Monoclinic Cd2Zn4S3TeSe2 from first principles

Cd2Zn4S3TeSe2 was derived from Cd2Zn4S3Te3 (Cm; itself made from ZnTe by substitution) by replacing 66.7% of the Te by Se in an ordered pattern.

How was it computed?
We optimised the atoms and lattice with plane-wave r2SCAN in our DFT code, keeping the symmetry. We then ran the hybrid PBEsol0 (our DFT code) on the result. For comparison we relaxed it with PBE (our DFT code).

Computing times, on virtual CPUs of a shared Intel Xeon (Granite Rapids) server
Method | k-points | One run
r2SCAN (our DFT code) | 6×6×2 | 2.7 min on 2 CPUs
r2SCAN (VASP) | 6×6×2 | not given
PBE (our DFT code) | 6×6×2 | 3.4 min on 1 CPU
PBEsol0 (our DFT code) | 4×4×1 | 5.6 min on 2 CPUs
One run is the wall time to compute the 12-atom cell from scratch, at fixed geometry with those k-points, plus any analysis of its bands, orbitals and charges, which differs between methods.

Spin-orbit coupling is left out of the properties listed below, though the crystal holds Te. The formation energy's elemental references include the S8 molecule.

What does the calculation predict?
Band gap (eV): r2SCAN gives 0.86, PBEsol0 gives 1.88, PBE gives 0.33
Formation energy (eV/atom): r2SCAN gives −0.774, PBE gives −0.630
Volume per atom (Å³): r2SCAN gives 23.87, PBE gives 24.61
Harmonic-mean electron mass (m_e): r2SCAN gives 0.142, PBE gives 0.096

In r2SCAN the gap is nearly direct; the valence edge is mainly Te p.

What is known of its stability?
At 0 K, the machine-learned potential MACE-MPA-0 finds no imaginary vibration in a supercell of 48 atoms. Its r2SCAN energy of mixing from Cd2Zn4S3Te3 and Cd2Zn4S3Se3 in the Cm structure is +17 meV/atom.

Where are the atoms?
The crystal is monoclinic (Cm). Its primitive cell in extended XYZ format, in Å:
12
Lattice="-2.031 -6.7697 0.005 2.031 -6.7697 0.005 0 4.957 10.411" pbc="T T T"
S 0 -9.88 3.018
S 0 2.725 10.13
S 0 -0.149 4.504
Zn 0 3.536 7.858
Zn 0 -2.474 4.184
Zn 0 -12.241 2.69
Zn 0 -8.596 0.964
Cd 0 0.239 9.802
Cd 0 -6.171 5.79
Se 0 -3.624 6.443
Se 0 -6.184 1.532
Te 0 -7.437 8.214